Relaxed structures: Hf2Zr2S3Se5

One point defect at a time was put into Hf2Zr2S3Se5: S vacancy (site 3 of 3); Zr vacancy (next to 4 S and 2 Se); Zr-on-Hf antisite (next to 6 Se). The perfect cell has 24 atoms. Its lattice was held, and the atoms relaxed.

A neutral S vacancy (site 3 of 3) in Hf2Zr2S3Se5 (P1), 24-atom cell, spin-polarized, relaxed in r2SCAN+D3(BJ):
23
Lattice="1.5898 -3.7214 -6.252 -1.5904 -3.7224 6.2525 -10.9856 1.8605 -6.1251" pbc="T T T"
S -9.043 -1.862 -7.903
Hf -4.314 -3.721 -7.753
Se -3.06 -1.859 -6.329
Zr -10.877 -5.583 -6.061
Se -6.395 -3.731 -6.09
Zr -10.877 -1.861 -6.102
S -9.824 -3.721 -4.654
S -9.825 -0.002 -4.654
Zr -5.117 -5.583 -4.626
Zr -5.147 -1.861 -4.635
S -0.321 -3.721 -4.535
Hf 0.777 -5.491 -3.203
Se -3.855 -3.714 -3.187
Hf 0.779 -1.952 -3.203
Se -3.856 -0.008 -3.189
Se -7.175 -5.583 -2.913
Se -7.19 -1.861 -2.907
Hf -5.906 -3.723 -1.501
Se -1.185 -5.6 -1.417
Se -1.184 -1.844 -1.417
Se -4.637 -1.863 -0.082
Se -7.988 -3.712 0.162
S -1.801 -3.722 1.812

A neutral S vacancy (site 3 of 3) in Hf2Zr2S3Se5 (P1), 24-atom cell, spin-polarized, relaxed in rVV10:
23
Lattice="1.6092 -3.7624 -6.3075 -1.6107 -3.7637 6.3079 -10.9678 1.8797 -6.14" pbc="T T T"
Zr -9.276 -1.882 -12.361
S -8.995 -1.884 -7.924
Hf -4.287 -3.762 -7.802
Se -3.009 -1.88 -6.356
Se -6.409 -3.777 -6.131
Zr -10.856 -1.883 -6.108
S -9.785 -3.774 -4.669
Zr -5.146 -1.882 -4.661
S -9.786 0.007 -4.668
Zr -5.103 -5.646 -4.648
S -0.338 -3.761 -4.573
Hf 0.799 -5.545 -3.231
Se -3.816 -3.753 -3.198
Hf 0.802 -1.981 -3.231
Se -3.817 -0.012 -3.201
Se -7.195 -5.646 -2.926
Se -7.216 -1.882 -2.918
Hf -5.9 -3.766 -1.495
Se -1.205 -5.665 -1.436
Se -1.201 -1.86 -1.437
Se -4.602 -1.885 -0.056
Se -8.023 -3.75 0.176
S -1.811 -3.763 1.845

A neutral Zr vacancy (next to 4 S and 2 Se) in Hf2Zr2S3Se5 (P1), 24-atom cell, relaxed in r2SCAN+D3(BJ) (doubtful: a reported test of magnetic order or of stability may not show what is said of it):
23
Lattice="1.5898 -3.7214 -6.252 -1.5904 -3.7224 6.2525 -10.9856 1.8605 -6.1251" pbc="T T T"
Hf -9.995 -0.113 -9.147
Hf -4.319 -3.595 -7.84
S -8.934 -2.049 -7.751
Se -6.404 -3.598 -6.189
Zr -10.576 -2.029 -5.8
Zr -5.187 -5.457 -4.731
S -9.983 -4.093 -4.684
Zr -5.201 -1.71 -4.748
S -9.693 -0.145 -4.592
S -0.455 -4.15 -3.981
Se -3.992 -3.556 -3.33
Se -7.211 -5.473 -2.996
Se -7.204 -1.721 -2.992
Hf -11.348 -0.278 -2.908
Se -1.41 -4.605 -2.006
Hf -5.969 -3.593 -1.596
S -10.848 -2.093 -1.393
Se -1.212 -2.35 -1.276
Se -4.66 -5.437 -0.173
Se -4.683 -1.749 -0.165
Se -8.039 -3.584 0.063
S -1.707 -3.897 1.871
Se -5.455 -3.586 2.966

A neutral Zr vacancy (next to 4 S and 2 Se) in Hf2Zr2S3Se5 (P1), 24-atom cell, relaxed in rVV10 (doubtful: a reported test of magnetic order or of stability may not show what is said of it):
23
Lattice="1.6092 -3.7624 -6.3075 -1.6107 -3.7637 6.3079 -10.9678 1.8797 -6.14" pbc="T T T"
Hf -9.982 -0.125 -9.203
Hf -4.271 -3.626 -7.892
S -8.899 -2.088 -7.785
Se -6.401 -3.628 -6.233
Zr -10.546 -2.066 -5.816
Zr -5.167 -5.509 -4.757
Zr -5.186 -1.719 -4.78
S -9.955 -4.154 -4.691
S -9.671 -0.144 -4.6
S -0.488 -4.225 -3.993
Se -3.962 -3.58 -3.352
Se -7.225 -5.53 -3.011
Se -7.214 -1.725 -3.007
Hf -11.344 -0.292 -2.903
Se -1.448 -4.686 -1.956
Hf -5.962 -3.624 -1.594
S -10.867 -2.132 -1.359
Se -1.22 -2.354 -1.267
Se -4.613 -5.483 -0.15
Se -4.642 -1.765 -0.14
Se -8.07 -3.612 0.075
S -1.737 -3.961 1.865
Se -5.414 -3.614 3.011

A neutral Zr-on-Hf antisite (next to 6 Se) in Hf2Zr2S3Se5 (P1), 24-atom cell, relaxed in r2SCAN+D3(BJ):
24
Lattice="1.5898 -3.7214 -6.252 -1.5904 -3.7224 6.2525 -10.9856 1.8605 -6.1251" pbc="T T T"
S -9.06 -1.861 -7.871
Hf -4.314 -3.722 -7.752
Se -3.044 -1.875 -6.323
Zr -10.92 -5.583 -6.098
Se -6.384 -3.722 -6.081
Zr -10.92 -1.861 -6.098
S -9.837 -3.722 -4.707
S -9.838 0 -4.707
Zr -5.121 -1.862 -4.63
S -0.261 -3.721 -4.49
Se -3.839 -3.722 -3.199
Se -3.85 0 -3.185
Hf -11.733 -3.722 -3.009
Hf -11.733 0 -3.009
Se -7.181 -5.597 -2.923
Se -7.181 -1.847 -2.923
S -10.65 -1.861 -1.619
Zr -5.903 -3.723 -1.499
Se -1.223 -5.582 -1.434
Se -1.223 -1.861 -1.434
Se -4.634 -1.847 -0.071
Se -7.984 -3.723 0.185
Zr -6.71 -1.862 1.622
S -1.851 -3.722 1.762

A neutral Zr-on-Hf antisite (next to 6 Se) in Hf2Zr2S3Se5 (P1), 24-atom cell, relaxed in rVV10:
24
Lattice="1.6092 -3.7624 -6.3075 -1.6107 -3.7637 6.3079 -10.9678 1.8797 -6.14" pbc="T T T"
S -9.019 -1.883 -7.896
Hf -4.289 -3.764 -7.801
Se -2.993 -1.895 -6.353
Zr -10.895 -5.646 -6.11
Se -6.397 -3.764 -6.119
Zr -10.895 -1.883 -6.111
S -9.803 -3.765 -4.709
Zr -5.109 -1.882 -4.652
S -9.804 -0.002 -4.709
S -0.264 -3.762 -4.533
Se -3.801 -3.764 -3.206
Se -3.809 -0.001 -3.194
Hf -11.726 -3.765 -2.997
Hf -11.726 -0.002 -2.997
Se -7.204 -5.658 -2.934
Se -7.203 -1.871 -2.935
S -10.629 -1.884 -1.589
Zr -5.899 -3.764 -1.494
Se -1.249 -5.644 -1.446
Se -1.248 -1.881 -1.447
Se -4.603 -1.871 -0.045
Se -8.017 -3.764 0.2
Zr -6.719 -1.883 1.655
S -1.875 -3.763 1.774
